Relaxed structures: W2B

Shear strain was applied to W2B between [001] and [100]. The strain is the decrease of the right angle between them, in hundredths of a radian. Only the atoms relaxed in the strained cells.

W2B (I4/mcm), +1.8% shear strain between [001] and [100], relaxed in r2SCAN:
{"group": "C2/c", "cell": {"a": 7.254, "b": 5.559, "c": 4.762, "beta": 129.98}, "sites": [["B", "4e", 0, 0.0005, 0.25], ["W", "8f", 0.1699, 0.3301, 0.6705]]}

W2B (I4/mcm), +1.8% shear strain between [001] and [100], relaxed in PBEsol:
{"group": "C2/c", "cell": {"a": 7.23, "b": 5.536, "c": 4.751, "beta": 130.04}, "sites": [["B", "4e", 0, 0.0005, 0.25], ["W", "8f", 0.1699, 0.3301, 0.6706]]}

W2B (I4/mcm), +1.8% shear strain between [001] and [100], relaxed in HSE06:
{"group": "C2/c", "cell": {"a": 7.238, "b": 5.553, "c": 4.743, "beta": 129.9}, "sites": [["B", "4e", 0, 0.0006, 0.25], ["W", "8f", 0.17, 0.3299, 0.6708]]}

W2B (I4/mcm), +3.6% shear strain between [001] and [100], relaxed in r2SCAN:
{"group": "C2/c", "cell": {"a": 7.189, "b": 5.559, "c": 4.762, "beta": 129.39}, "sites": [["B", "4e", 0, 0.0009, 0.25], ["W", "8f", 0.1697, 0.33, 0.671]]}

W2B (I4/mcm), +3.6% shear strain between [001] and [100], relaxed in PBEsol:
{"group": "C2/c", "cell": {"a": 7.165, "b": 5.536, "c": 4.752, "beta": 129.44}, "sites": [["B", "4e", 0, 0.0008, 0.25], ["W", "8f", 0.1697, 0.33, 0.6711]]}

W2B (I4/mcm), +3.6% shear strain between [001] and [100], relaxed in HSE06:
{"group": "C2/c", "cell": {"a": 7.173, "b": 5.553, "c": 4.744, "beta": 129.31}, "sites": [["B", "4e", 0, 0.0009, 0.25], ["W", "8f", 0.1699, 0.3299, 0.6712]]}

W2B (I4/mcm), +5.4% shear strain between [001] and [100], relaxed in r2SCAN:
{"group": "C2/c", "cell": {"a": 7.124, "b": 5.559, "c": 4.763, "beta": 128.79}, "sites": [["B", "4e", 0, 0.0012, 0.25], ["W", "8f", 0.1695, 0.33, 0.6712]]}

W2B (I4/mcm), +5.4% shear strain between [001] and [100], relaxed in PBEsol:
{"group": "C2/c", "cell": {"a": 7.101, "b": 5.536, "c": 4.753, "beta": 128.85}, "sites": [["B", "4e", 0, 0.0011, 0.25], ["W", "8f", 0.1695, 0.33, 0.6715]]}

W2B (I4/mcm), +5.4% shear strain between [001] and [100], relaxed in HSE06:
{"group": "C2/c", "cell": {"a": 7.109, "b": 5.553, "c": 4.745, "beta": 128.71}, "sites": [["B", "4e", 0, 0.0011, 0.25], ["W", "8f", 0.1696, 0.3298, 0.6713]]}
